Computed properties of CuIn4MnSe8 (R3m)

The starting structure is a calculated one from the Alexandria database (agm004918476).

How was it computed?
r2SCAN: meta-GGA DFT (our DFT code), gave the structure
HSE06: hybrid DFT (our DFT code), relaxed for itself
PBEsol: plane-wave DFT (our DFT code), relaxed for itself

Computing times, on virtual CPUs of a shared Intel Xeon server
Method | k-points | One run
r2SCAN (our DFT code) | 5×5×5 | 3.2 min on 4 CPUs
r2SCAN (VASP) | 5×5×5 | not given
PBEsol (our DFT code) | 5×5×5 | 2.9 min on 2 CPUs
r2SCAN+rVV10 (our DFT code) | 5×5×5 | 3.2 min on 2 CPUs
HSE06 (our DFT code) | 5×5×5 | 3.9 min on 16 CPUs
PBEsol+DMFT (w2dynamics) | 6×6×6 | not given
One run is the wall time to compute the 14-atom cell from scratch, at fixed geometry with those k-points, plus any analysis of its bands, orbitals and charges, which differs between methods. DMFT's k-points and times are for primitive cells, which can have fewer atoms, and one run covers its bands and all the iterations of its loop.

r2SCAN tends to overstate a metal's moments. The formation energy's elemental references include antiferromagnetic fcc Mn. HSE06 tends to make a metal's bands too wide and its moments too large, so a GGA is often nearer to measurement. The density of states is a broadened average over interpolated bands, and can be 20% or more from the value at the Fermi level itself. Bulk CuIn4MnSe8 was computed with parallel spins. At its relaxed geometry under PBEsol, the lower of two antiparallel starts ends about 30 meV per magnetic atom higher, and no other order was tried.

Where are the atoms?
data_CuIn4MnSe8
_symmetry_space_group_name_H-M 'R3m'
_symmetry_Int_Tables_number 160
_cell_length_a 7.903
_cell_length_b 7.903
_cell_length_c 19.195
_cell_angle_alpha 90
_cell_angle_beta 90
_cell_angle_gamma 120
loop_
_atom_site_label
_atom_site_fract_x
_atom_site_fract_y
_atom_site_fract_z
Mn1 0 0 0.3701
Cu1 0 0 0.9991
Se1 0 0 0.1275
Se2 0 0 0.6175
Se3 0.0317 0.5159 0.1255
Se4 0.323 0.1615 0.2958
In1 0 0 0.7537
In2 0.159 0.318 0.2117

What does the calculation predict?
Method | Formation energy (eV/atom) | Spin moment per atom (μB) | Volume per atom (Å³) | Density of states within 0.4 eV of E_F (states/eV per atom)
r2SCAN | −0.647 | 0.29 | 24.72 | 0.19
HSE06 | −0.605 | 0.29 | 24.85 | 0.15
PBEsol | −0.427 | 0.28 | 24.02 | 0.22

It has no band gap in r2SCAN. It has none in HSE06 either. Dynamical mean-field theory (PBEsol+DMFT in w2dynamics; U = 6 eV and J = 0.76 eV on Mn d; a static U of 3 eV on Se p) describes the paramagnet at 600 K. Such results depend on U and J, and some true Mott insulators stay metals. The paramagnet is a metal whose carriers scatter strongly off the large moments of Mn, so no mass enhancement is given. It has unscreened d moments of up to 4.2 μB.

What is known of its stability?
At 0 K, the machine-learned potential PET-OMat-S finds no imaginary vibration at the zone centre.